Relaxed structures: SnZrO3

Sheets with different numbers of (0001) layers were taken from layered SnZrO3, stacked as in the bulk. Indices refer to the conventional cell of the ordered crystal (R-3). Each sheet stands free in vacuum, and its atoms and in-plane lattice relaxed.

A sheet of SnZrO3 (R-3), 1 layer, relaxed in r2SCAN+rVV10 (our DFT code):
10
Lattice="5.4187 0 0 -2.7093 4.6927 0 0 0 17.4216" pbc="T T F"
Sn 2.709 1.564 6.516
O -0.858 1.564 7.608
O 1.784 3.168 7.608
O -0.926 4.653 7.608
Zr 0 0 8.711
Zr 0 3.128 8.711
O 0.858 1.564 9.813
O -1.784 3.168 9.813
O 0.926 4.653 9.813
Sn 2.709 1.564 10.906

A sheet of SnZrO3 (R-3), 1 layer, relaxed in rVV10 (our DFT code):
10
Lattice="5.5056 0 0 -2.7528 4.768 0 0 0 17.4216" pbc="T T F"
Sn 2.753 1.589 6.498
O -0.849 1.589 7.592
O 1.801 3.238 7.592
O -0.952 4.708 7.592
Zr 0 0 8.711
Zr 0 3.179 8.711
O 0.849 1.589 9.829
O -1.801 3.238 9.829
O 0.952 4.708 9.829
Sn 2.753 1.589 10.923

A sheet of SnZrO3 (R-3), 2 layers, relaxed in r2SCAN+rVV10 (our DFT code):
20
Lattice="5.4214 0 0 -2.7107 4.6951 0 0 0 24.0653" pbc="T T F"
Sn 2.711 1.565 6.447
O -0.858 1.562 7.538
O 1.787 3.171 7.538
O -0.929 4.657 7.538
Zr 0 0 8.649
Zr 0 3.13 8.63
O 0.858 1.569 9.74
O -1.781 3.167 9.74
O 0.923 4.654 9.74
Sn 2.711 1.565 10.833
Sn 0 0 13.233
O -0.923 1.606 14.325
O 1.781 3.093 14.325
O -0.858 4.691 14.325
Zr 2.711 1.565 15.416
Zr 0 3.13 15.436
O 3.569 0.003 16.528
O 0.929 1.603 16.528
O 3.634 3.089 16.528
Sn 0 0 17.619

A sheet of SnZrO3 (R-3), 2 layers, relaxed in rVV10 (our DFT code):
20
Lattice="5.5111 0 0 -2.7556 4.7728 0 0 0 24.0653" pbc="T T F"
Sn 2.756 1.591 6.487
O -0.851 1.59 7.581
O 1.804 3.241 7.581
O -0.953 4.714 7.581
Zr 0 0 8.697
Zr 0 3.182 8.696
O 0.843 1.592 9.816
O -1.798 3.247 9.816
O 0.955 4.707 9.816
Sn 2.756 1.591 10.912
Sn 0 0 13.154
O -0.955 1.657 14.249
O 1.798 3.117 14.249
O -0.843 4.771 14.249
Zr 2.756 1.591 15.369
Zr 0 3.182 15.369
O 3.606 0.001 16.485
O 0.953 1.649 16.485
O 3.707 3.123 16.485
Sn 0 0 17.578

A sheet of SnZrO3 (R-3), 3 layers, relaxed in r2SCAN+rVV10 (VASP) (doubtful):
30
Lattice="5.4267 0 0 -2.7134 4.6997 0 0 0 30.7091" pbc="T T F"
Sn 2.713 1.567 6.386
O -0.859 1.564 7.484
O 1.789 3.174 7.484
O -0.93 4.661 7.484
Zr 0 0 8.596
Zr 0 3.133 8.578
O 0.858 1.571 9.689
O -1.782 3.171 9.689
O 0.924 4.657 9.689
Sn 2.713 1.567 10.789
Sn 0 0 13.154
O -0.921 1.61 14.253
O 1.779 3.097 14.253
O -0.858 4.692 14.253
Zr 2.713 1.567 15.334
Zr 0 3.133 15.375
O 3.572 0.008 16.456
O 0.934 1.602 16.456
O 3.634 3.089 16.456
Sn 0 0 17.555
Sn 0 3.133 19.92
O 1.789 0.042 21.02
O 4.495 1.529 21.02
O 1.855 3.129 21.02
Zr 0 0 22.113
Zr 2.713 1.567 22.132
O 3.643 0.038 23.225
O 0.925 1.525 23.225
O 3.572 3.136 23.225
Sn 0 3.133 24.323

A sheet of SnZrO3 (R-3), 3 layers, relaxed in rVV10 (our DFT code):
30
Lattice="5.5136 0 0 -2.7568 4.7749 0 0 0 30.7091" pbc="T T F"
Sn 2.757 1.592 6.493
O -0.851 1.591 7.585
O 1.804 3.242 7.585
O -0.953 4.716 7.585
Zr 0 0 8.701
Zr 0 3.183 8.701
O 0.843 1.593 9.82
O -1.799 3.248 9.82
O 0.956 4.708 9.82
Sn 2.757 1.592 10.914
Sn 0 0 13.141
O -0.954 1.657 14.237
O 1.799 3.12 14.237
O -0.845 4.773 14.237
Zr 2.757 1.592 15.354
Zr 0 3.183 15.355
O 3.602 0.002 16.472
O 0.958 1.655 16.472
O 3.711 3.118 16.472
Sn 0 0 17.568
Sn 0 3.183 19.795
O 1.801 0.066 20.889
O 4.556 1.526 20.889
O 1.914 3.182 20.889
Zr 0 0 22.008
Zr 2.757 1.592 22.009
O 3.71 0.059 23.124
O 0.952 1.533 23.124
O 3.608 3.184 23.124
Sn 0 3.183 24.216
